Mo4Te3S5 (Cm)

Mo4Te3S5 was modelled from MoS2 (P63/mmc) by replacing 37.5% of the S by Te in an ordered pattern.

VASP relaxed the cell in r2SCAN+D3(BJ), with PBE PAW potentials (S, Mo_sv, Te), a 450 eV cutoff, Gaussian smearing of 0.02 eV. A copy was also relaxed with the machine-learned potential PET-OMat-S+D3(BJ).

Computing times, on virtual CPUs of a shared server
Method | k-points | One run
r2SCAN+D3(BJ) (VASP) | 7×4×7 | not given
r2SCAN+D3(BJ) (GPAW) | 7×4×7 | 27 min on 8 CPUs
r2SCAN (VASP) | 7×4×7 | not given
PET-OMat-S+D3(BJ) | n/a | under 1 s on 1 CPU
One run is the wall time to compute the 12-atom cell from scratch, at fixed geometry with those k-points, plus any analysis of its bands, orbitals and charges, which differs between methods.

The formation energy's elemental references include the S8 molecule.

Formation energy (eV/atom): r2SCAN+D3(BJ) gives −0.752, PET-OMat-S+D3(BJ) gives −0.733
Bulk modulus (GPa): PET-OMat-S+D3(BJ) gives 57

At 0 K, PET-OMat-S+D3(BJ) finds no imaginary vibration in a supercell of 24 atoms.

The crystal is monoclinic (Cm). Its primitive cell in POSCAR format:
Mo4Te3S5
1.0
-1.6493 -2.8567 0
4.903 -2.8308 0.1487
-1.3464 2.6818 13.2614
Te S Mo
3 5 4
Direct
0.8031 0.5138 0.6063
0.6935 0.9857 0.3869
0.449 0.1236 0.8979
0.3217 0.0254 0.6434
0.1775 0.4727 0.355
0.9314 0.6092 0.8627
0.566 0.8876 0.1319
0.0633 0.3859 0.1266
0.621 0.2692 0.2419
0.1212 0.7578 0.2424
0.8761 0.2354 0.7523
0.3764 0.7338 0.7527